Computed properties of PbCd2SeS2 (Cm)

PbCd2SeS2 was built from PbCd2S3 (Imm2; itself made from CdS by substitution) by replacing 33.3% of the S by Se in an ordered pattern.

Our DFT code relaxed the cell in r2SCAN, with our DFT code's soft PAW datasets, plane waves to 500 eV, Gaussian smearing of 0.02 eV. That geometry also served for the hybrid HSE06 (VASP). A copy was also relaxed with PBEsol (our DFT code).

Computing times, on virtual CPUs of a shared AMD EPYC server
Method | k-points | One run
r2SCAN (our DFT code) | 6×6×6 | 83 s on 1 CPU
PBEsol (our DFT code) | 6×6×6 | 52 s on 1 CPU
TPSS (VASP) | 6×6×6 | not given
MS1 (VASP) | 6×6×6 | not given
DD-RSH-CAM (VASP) | 3×3×3 | not given
HSE06 (VASP) | 3×3×3 | not given
One run is the wall time to compute the 6-atom cell from scratch, at fixed geometry with those k-points, plus any analysis of its bands, orbitals and charges, which differs between methods. One run of DD-RSH-CAM (VASP) leaves out the run for its permittivity.

Spin-orbit coupling is left out of the properties listed below, though the crystal holds Pb. The formation energy's elemental references include the S8 molecule.

Band gap (eV): r2SCAN gives 2.13, HSE06 gives 2.57, PBEsol gives 1.69
Formation energy (eV/atom): r2SCAN gives −0.670, PBEsol gives −0.493
Volume per atom (Å³): r2SCAN gives 29.32, PBEsol gives 28.57
Mean static permittivity: r2SCAN gives 10.8, PBEsol gives 11.4
Harmonic-mean electron mass (m_e): r2SCAN gives 0.566, PBEsol gives 0.478
Harmonic-mean hole mass (m_e): r2SCAN gives 1.23, PBEsol gives 1.17

In r2SCAN the gap is indirect.

At 0 K, r2SCAN finds no imaginary vibration at the zone centre, though PBEsol finds it unstable against strain.

The crystal is monoclinic (Cm). Its primitive cell in fractional coordinates:
a, b, c = 4.297, 6.337, 7.855 Å; α, β, γ = 60.09°, 105.87°, 90°
Se 0.8215 0.4361 0.6431
S 0.4879 0.7239 0.9759
S 0.1766 0.1135 0.3532
Cd 0.3299 0.6784 0.6598
Cd 0.6701 0.3307 0.3402
Pb 0.0139 0.9674 0.0279

Pb has 3 S at 2.79 to 3.04 and 1 Se at 2.88 Å.